Relaxed structures: Cs3RbTe2

One point defect at a time was put into Cs3RbTe2: Te vacancy; Cs vacancy (site 1 of 3); Cs vacancy (site 2 of 3). The perfect cell has 24 atoms. Its lattice was held, and the atoms relaxed.

Cs3RbTe2 (P-4m2), relaxed in vdW-DF3-opt2 (Quantum ESPRESSO):
{"group": "P-4m2", "cell": {"a": 6.187, "c": 8.747}, "sites": [["Cs", "1a", 0, 0, 0], ["Cs", "1b", 0.5, 0.5, 0], ["Cs", "1c", 0.5, 0.5, 0.5], ["Rb", "1d", 0, 0, 0.5], ["Te", "2g", 0, 0.5, 0.7439]]}

Cs3RbTe2 (P-4m2), relaxed in r2SCAN+D4 (our DFT code):
{"group": "P-4m2", "cell": {"a": 6.248, "c": 8.833}, "sites": [["Cs", "1a", 0, 0, 0], ["Cs", "1b", 0.5, 0.5, 0], ["Cs", "1c", 0.5, 0.5, 0.5], ["Rb", "1d", 0, 0, 0.5], ["Te", "2g", 0, 0.5, 0.7436]]}

A neutral Te vacancy in Cs3RbTe2 (P-4m2), 24-atom cell, relaxed in r2SCAN (our DFT code):
{"group": "Imm2", "cell": {"a": 12.546, "b": 12.546, "c": 17.734}, "sites": [["Cs", "4c", 0.244, 0.5, 0.4966], ["Cs", "4c", 0.2475, 0, 0.749], ["Cs", "4c", 0.2488, 0, 0.2499], ["Cs", "4c", 0.249, 0, 0.5002], ["Cs", "4d", 0, 0.2482, 0.5012], ["Cs", "4d", 0, 0.2569, 0.9971], ["Rb", "4d", 0, 0.2504, 0.7498], ["Rb", "4d", 0, 0.2633, 0.256], ["Te", "2a", 0, 0, 0.6281], ["Te", "2b", 0, 0.5, 0.1283], ["Te", "2b", 0, 0.5, 0.6285], ["Te", "8e", 0.2499, 0.25, 0.8719]]}

A neutral Te vacancy in Cs3RbTe2 (P-4m2), 24-atom cell, relaxed in PBEsol (our DFT code):
{"group": "Imm2", "cell": {"a": 12.316, "b": 12.316, "c": 17.412}, "sites": [["Cs", "4c", 0.2437, 0.5, 0.4965], ["Cs", "4c", 0.2477, 0, 0.749], ["Cs", "4c", 0.249, 0, 0.5002], ["Cs", "4c", 0.2495, 0, 0.2503], ["Cs", "4d", 0, 0.2481, 0.5011], ["Cs", "4d", 0, 0.2564, 0.9974], ["Rb", "4d", 0, 0.2503, 0.7498], ["Rb", "4d", 0, 0.2623, 0.2556], ["Te", "2a", 0, 0, 0.6278], ["Te", "2b", 0, 0.5, 0.1278], ["Te", "2b", 0, 0.5, 0.628], ["Te", "8e", 0.2498, 0.25, 0.8723]]}

A neutral Te vacancy in Cs3RbTe2 (P-4m2), 24-atom cell, relaxed in vdW-DF3-opt2 (Quantum ESPRESSO):
{"group": "Imm2", "cell": {"a": 12.374, "b": 12.374, "c": 17.494}, "sites": [["Cs", "4c", 0.2451, 0.5, 0.497], ["Cs", "4c", 0.2465, 0, 0.2488], ["Cs", "4c", 0.2478, 0, 0.7492], ["Cs", "4c", 0.2493, 0, 0.5001], ["Cs", "4d", 0, 0.2483, 0.5011], ["Cs", "4d", 0, 0.2547, 0.9982], ["Rb", "4d", 0, 0.2509, 0.7501], ["Rb", "4d", 0, 0.2618, 0.2553], ["Te", "2a", 0, 0, 0.6282], ["Te", "2b", 0, 0.5, 0.128], ["Te", "2b", 0, 0.5, 0.6285], ["Te", "8e", 0.2497, 0.2503, 0.872]]}

A neutral Te vacancy in Cs3RbTe2 (P-4m2), 24-atom cell, relaxed in r2SCAN+D4 (our DFT code):
{"group": "Imm2", "cell": {"a": 12.496, "b": 12.496, "c": 17.666}, "sites": [["Cs", "4c", 0.2446, 0.5, 0.4969], ["Cs", "4c", 0.2476, 0, 0.7491], ["Cs", "4c", 0.248, 0, 0.2495], ["Cs", "4c", 0.2491, 0, 0.5001], ["Cs", "4d", 0, 0.2483, 0.5011], ["Cs", "4d", 0, 0.2562, 0.9974], ["Rb", "4d", 0, 0.2506, 0.7499], ["Rb", "4d", 0, 0.2628, 0.2558], ["Te", "2a", 0, 0, 0.6282], ["Te", "2b", 0, 0.5, 0.1283], ["Te", "2b", 0, 0.5, 0.6286], ["Te", "8e", 0.2499, 0.25, 0.8718]]}

A neutral Cs vacancy (site 1 of 3) in Cs3RbTe2 (P-4m2), 24-atom cell, spin-polarized, relaxed in r2SCAN (our DFT code):
{"group": "I-4m2", "cell": {"a": 12.546, "c": 17.734}, "sites": [["Cs", "2b", 0, 0, 0.5], ["Cs", "4f", 0, 0.5, 0.5018], ["Cs", "8g", 0.2371, 0.2371, 0], ["Cs", "8h", 0.249, 0.251, 0.25], ["Rb", "2c", 0, 0.5, 0.25], ["Rb", "2d", 0, 0.5, 0.75], ["Rb", "4e", 0, 0, 0.2392], ["Te", "8i", 0, 0.2519, 0.3729], ["Te", "8i", 0, 0.2575, 0.8664]]}

A neutral Cs vacancy (site 1 of 3) in Cs3RbTe2 (P-4m2), 24-atom cell, spin-polarized, relaxed in PBEsol (our DFT code):
{"group": "I-4m2", "cell": {"a": 12.316, "c": 17.412}, "sites": [["Cs", "2b", 0, 0, 0.5], ["Cs", "4f", 0, 0.5, 0.5017], ["Cs", "8g", 0.237, 0.237, 0], ["Cs", "8h", 0.2497, 0.2503, 0.25], ["Rb", "2c", 0, 0.5, 0.25], ["Rb", "2d", 0, 0.5, 0.75], ["Rb", "4e", 0, 0, 0.2381], ["Te", "8i", 0, 0.2515, 0.373], ["Te", "8i", 0, 0.2576, 0.8672]]}

A neutral Cs vacancy (site 1 of 3) in Cs3RbTe2 (P-4m2), 24-atom cell, spin-polarized, relaxed in r2SCAN+D4 (our DFT code):
{"group": "I-4m2", "cell": {"a": 12.496, "c": 17.666}, "sites": [["Cs", "2b", 0, 0, 0.5], ["Cs", "4f", 0, 0.5, 0.5019], ["Cs", "8g", 0.2371, 0.2371, 0], ["Cs", "8h", 0.249, 0.251, 0.25], ["Rb", "2c", 0, 0.5, 0.25], ["Rb", "2d", 0, 0.5, 0.75], ["Rb", "4e", 0, 0, 0.2394], ["Te", "8i", 0, 0.2518, 0.3729], ["Te", "8i", 0, 0.2572, 0.8664]]}

A neutral Cs vacancy (site 2 of 3) in Cs3RbTe2 (P-4m2), 24-atom cell, spin-polarized, relaxed in r2SCAN (our DFT code):
{"group": "I-4m2", "cell": {"a": 12.546, "c": 17.734}, "sites": [["Cs", "2a", 0, 0, 0], ["Cs", "2c", 0, 0.5, 0.25], ["Cs", "2d", 0, 0.5, 0.75], ["Cs", "4e", 0, 0, 0.259], ["Cs", "4f", 0, 0.5, 0.0007], ["Cs", "8g", 0.2398, 0.2398, 0.5], ["Rb", "8h", 0.2497, 0.2503, 0.25], ["Te", "8i", 0, 0.2498, 0.1284], ["Te", "8i", 0, 0.258, 0.6323]]}

A neutral Cs vacancy (site 2 of 3) in Cs3RbTe2 (P-4m2), 24-atom cell, spin-polarized, relaxed in PBEsol (our DFT code):
{"group": "I-4m2", "cell": {"a": 12.316, "c": 17.412}, "sites": [["Cs", "2a", 0, 0, 0], ["Cs", "2c", 0, 0.5, 0.25], ["Cs", "2d", 0, 0.5, 0.75], ["Cs", "4e", 0, 0, 0.2593], ["Cs", "4f", 0, 0.5, 0.5001], ["Cs", "8g", 0.239, 0.239, 0.5], ["Rb", "8h", 0.2496, 0.2504, 0.75], ["Te", "8i", 0, 0.25, 0.1279], ["Te", "8i", 0, 0.2577, 0.6319]]}

A neutral Cs vacancy (site 2 of 3) in Cs3RbTe2 (P-4m2), 24-atom cell, spin-polarized, relaxed in r2SCAN+D4 (our DFT code):
{"group": "I-4m2", "cell": {"a": 12.496, "c": 17.666}, "sites": [["Cs", "2a", 0, 0, 0], ["Cs", "2c", 0, 0.5, 0.25], ["Cs", "2d", 0, 0.5, 0.75], ["Cs", "4e", 0, 0, 0.259], ["Cs", "4f", 0, 0.5, 0.0007], ["Cs", "8g", 0.2399, 0.2399, 0.5], ["Rb", "8h", 0.2497, 0.2503, 0.25], ["Te", "8i", 0, 0.2497, 0.1285], ["Te", "8i", 0, 0.2578, 0.6322]]}
